Relaxed structures: Cd2HgS3

In Cd2HgS3, one Cd atom in 12 (site 2 of 2) was replaced by Ga, In or Sb. All runs used one cell of 36 atoms, in which the atoms and the lattice relaxed.

Ga substituting for Cd (site 2 of 2) in Cd2HgS3 (P63mc), 1 in 12, relaxed in r2SCAN:
{"group": "P31m", "cell": {"a": 7.242, "c": 20.243}, "sites": [["Cd", "1a", 0, 0, 0.0046], ["Cd", "2b", "1/3", "2/3", 0.6675], ["Cd", "2b", "1/3", "2/3", 0.9979], ["Cd", "3c", 0, 0.6627, 0.1665], ["Cd", "3c", 0, 0.6662, 0.5016], ["Ga", "1a", 0, 0, 0.6649], ["Hg", "1a", 0, 0, 0.3294], ["Hg", "2b", "1/3", "2/3", 0.3358], ["Hg", "3c", 0, 0.6726, 0.8353], ["S", "1a", 0, 0, 0.2034], ["S", "1a", 0, 0, 0.55], ["S", "1a", 0, 0, 0.8773], ["S", "2b", "1/3", "2/3", 0.2078], ["S", "2b", "1/3", "2/3", 0.5421], ["S", "2b", "1/3", "2/3", 0.8701], ["S", "3c", 0, 0.6633, 0.0397], ["S", "3c", 0, 0.6707, 0.3769], ["S", "3c", 0, 0.6948, 0.702]]}

Ga substituting for Cd (site 2 of 2) in Cd2HgS3 (P63mc), 1 in 12, relaxed in PBEsol:
{"group": "P31m", "cell": {"a": 7.173, "c": 20.081}, "sites": [["Cd", "1a", 0, 0, 0.0041], ["Cd", "2b", "1/3", "2/3", 0.6671], ["Cd", "2b", "1/3", "2/3", 0.9981], ["Cd", "3c", 0, 0.6632, 0.1664], ["Cd", "3c", 0, 0.6664, 0.5014], ["Ga", "1a", 0, 0, 0.6653], ["Hg", "1a", 0, 0, 0.33], ["Hg", "2b", "1/3", "2/3", 0.3354], ["Hg", "3c", 0, 0.6722, 0.8349], ["S", "1a", 0, 0, 0.204], ["S", "1a", 0, 0, 0.5493], ["S", "1a", 0, 0, 0.8771], ["S", "2b", "1/3", "2/3", 0.2079], ["S", "2b", "1/3", "2/3", 0.5419], ["S", "2b", "1/3", "2/3", 0.8706], ["S", "3c", 0, 0.6636, 0.0399], ["S", "3c", 0, 0.6702, 0.3767], ["S", "3c", 0, 0.6917, 0.7029]]}

In substituting for Cd (site 2 of 2) in Cd2HgS3 (P63mc), 1 in 12, relaxed in r2SCAN:
{"group": "P31m", "cell": {"a": 7.276, "c": 20.33}, "sites": [["Cd", "1a", 0, 0, 0.9972], ["Cd", "2b", "1/3", "2/3", 0.3342], ["Cd", "2b", "1/3", "2/3", 0.9988], ["Cd", "3c", 0, 0.3343, 0.8333], ["Cd", "3c", 0, 0.337, 0.5012], ["Hg", "1a", 0, 0, 0.6685], ["Hg", "2b", "1/3", "2/3", 0.667], ["Hg", "3c", 0, 0.332, 0.1614], ["In", "1a", 0, 0, 0.3339], ["S", "1a", 0, 0, 0.1242], ["S", "1a", 0, 0, 0.4579], ["S", "1a", 0, 0, 0.7952], ["S", "2b", "1/3", "2/3", 0.1259], ["S", "2b", "1/3", "2/3", 0.4593], ["S", "2b", "1/3", "2/3", 0.7942], ["S", "3c", 0, 0.3276, 0.2943], ["S", "3c", 0, 0.3322, 0.6256], ["S", "3c", 0, 0.3341, 0.9597]]}

In substituting for Cd (site 2 of 2) in Cd2HgS3 (P63mc), 1 in 12, relaxed in PBEsol:
{"group": "P31m", "cell": {"a": 7.205, "c": 20.165}, "sites": [["Cd", "1a", 0, 0, 0.9974], ["Cd", "2b", "1/3", "2/3", 0.3345], ["Cd", "2b", "1/3", "2/3", 0.9988], ["Cd", "3c", 0, 0.3341, 0.8334], ["Cd", "3c", 0, 0.3368, 0.5013], ["Hg", "1a", 0, 0, 0.6683], ["Hg", "2b", "1/3", "2/3", 0.6671], ["Hg", "3c", 0, 0.3321, 0.162], ["In", "1a", 0, 0, 0.3337], ["S", "1a", 0, 0, 0.1242], ["S", "1a", 0, 0, 0.4586], ["S", "1a", 0, 0, 0.7948], ["S", "2b", "1/3", "2/3", 0.1256], ["S", "2b", "1/3", "2/3", 0.4594], ["S", "2b", "1/3", "2/3", 0.7939], ["S", "3c", 0, 0.3301, 0.2935], ["S", "3c", 0, 0.3324, 0.6257], ["S", "3c", 0, 0.334, 0.9595]]}

Sb substituting for Cd (site 2 of 2) in Cd2HgS3 (P63mc), 1 in 12, relaxed in r2SCAN:
{"group": "P31m", "cell": {"a": 7.278, "c": 20.475}, "sites": [["Cd", "1a", 0, 0, 0.0015], ["Cd", "2b", "1/3", "2/3", 0.0036], ["Cd", "2b", "1/3", "2/3", 0.6665], ["Cd", "3c", 0, 0.656, 0.4963], ["Cd", "3c", 0, 0.6693, 0.1667], ["Hg", "1a", 0, 0, 0.3346], ["Hg", "2b", "1/3", "2/3", 0.3296], ["Hg", "3c", 0, 0.6647, 0.8397], ["S", "1a", 0, 0, 0.2075], ["S", "1a", 0, 0, 0.5305], ["S", "1a", 0, 0, 0.876], ["S", "2b", "1/3", "2/3", 0.2043], ["S", "2b", "1/3", "2/3", 0.5414], ["S", "2b", "1/3", "2/3", 0.878], ["S", "3c", 0, 0.6545, 0.7101], ["S", "3c", 0, 0.6639, 0.3729], ["S", "3c", 0, 0.6679, 0.0416], ["Sb", "1a", 0, 0, 0.6597]]}

Sb substituting for Cd (site 2 of 2) in Cd2HgS3 (P63mc), 1 in 12, relaxed in PBEsol:
{"group": "P31m", "cell": {"a": 7.208, "c": 20.3}, "sites": [["Cd", "1a", 0, 0, 0.9986], ["Cd", "2b", "1/3", "2/3", 0.334], ["Cd", "2b", "1/3", "2/3", 0.9966], ["Cd", "3c", 0, 0.331, 0.8334], ["Cd", "3c", 0, 0.3433, 0.5036], ["Hg", "1a", 0, 0, 0.6657], ["Hg", "2b", "1/3", "2/3", 0.6701], ["Hg", "3c", 0, 0.3353, 0.1608], ["S", "1a", 0, 0, 0.124], ["S", "1a", 0, 0, 0.4694], ["S", "1a", 0, 0, 0.7924], ["S", "2b", "1/3", "2/3", 0.122], ["S", "2b", "1/3", "2/3", 0.4588], ["S", "2b", "1/3", "2/3", 0.7954], ["S", "3c", 0, 0.3322, 0.9584], ["S", "3c", 0, 0.3358, 0.6271], ["S", "3c", 0, 0.3468, 0.2895], ["Sb", "1a", 0, 0, 0.3396]]}
